Relaxed structures: ZrO2

One point defect at a time was put into ZrO2: O interstitial; Zr interstitial. The perfect cell has 48 atoms. Its lattice was held, and the atoms relaxed.

A neutral O interstitial in ZrO2 (P42/nmc), 48-atom cell, relaxed in PBEsol (Quantum ESPRESSO):
49
Lattice="7.1699 0 5.1782 0 7.1699 5.1782 0 -7.1699 5.1782" pbc="T T T"
O 0.142 1.248 1.762
Zr 1.804 -1.732 2.6
O 1.817 0.098 3.679
O 0.115 -1.7 4.054
O 3.704 1.817 4.119
O 0.055 -5.413 4.243
O 3.481 -1.746 4.184
Zr 0.045 -3.487 5.064
Zr 0.105 -0.001 5.219
Zr 3.626 0.015 5.174
Zr 0.048 3.549 5.241
Zr 3.583 3.581 5.228
Zr 0.02 7.056 5.15
O 1.802 -3.783 6.232
O 5.325 -0.044 6.293
O 1.896 0.082 6.267
O 1.819 3.681 6.266
O 3.721 -5.468 6.718
O 3.566 -1.916 6.721
O 0.157 -1.765 6.67
O 7.162 -1.79 6.675
O 3.639 1.928 6.738
O 6.579 2.487 6.716
O 0.092 1.828 6.785
O 3.605 5.487 6.814
Zr 5.385 -1.845 7.709
Zr 2.029 -5.367 7.757
Zr 1.835 -1.87 7.822
Zr 1.853 1.749 7.84
Zr 5.258 1.618 8.008
O 5.544 -3.603 8.717
O 5.123 3.578 8.714
O 1.694 -0.079 8.808
O 1.815 3.585 8.815
O 1.793 -3.68 8.874
O 5.318 -0.176 8.943
O 3.508 -1.853 9.308
O 7.137 5.247 9.253
O 3.539 1.678 9.351
O 6.948 1.788 9.428
Zr 3.591 3.604 10.315
Zr 3.686 -0.128 10.46
O 5.372 -3.011 11.112
O 5.391 3.577 11.339
O 1.843 -0.096 11.383
O 5.499 -0.008 11.476
Zr 5.485 -1.842 12.886
Zr 5.492 1.722 12.987
O 5.441 -0.048 14.043

A neutral Zr interstitial in ZrO2 (P42/nmc), 48-atom cell, relaxed in PBEsol (Quantum ESPRESSO):
{"group": "I-42m", "cell": {"a": 10.14, "c": 10.356}, "sites": [["O", "8i", 0.1207, 0.1207, 0.8577], ["O", "8i", 0.1248, 0.1248, 0.3609], ["O", "8i", 0.1285, 0.1285, 0.6056], ["O", "8i", 0.1338, 0.1338, 0.1074], ["O", "16j", 0.1195, 0.3764, 0.6426], ["O", "16j", 0.1261, 0.3689, 0.3897], ["Zr", "2a", 0, 0, 0], ["Zr", "4d", 0, 0.5, 0.25], ["Zr", "4e", 0, 0, 0.2647], ["Zr", "8f", 0, 0.2664, 0], ["Zr", "8g", 0, 0.2493, 0.5], ["Zr", "8i", 0.2499, 0.2499, 0.2503]]}
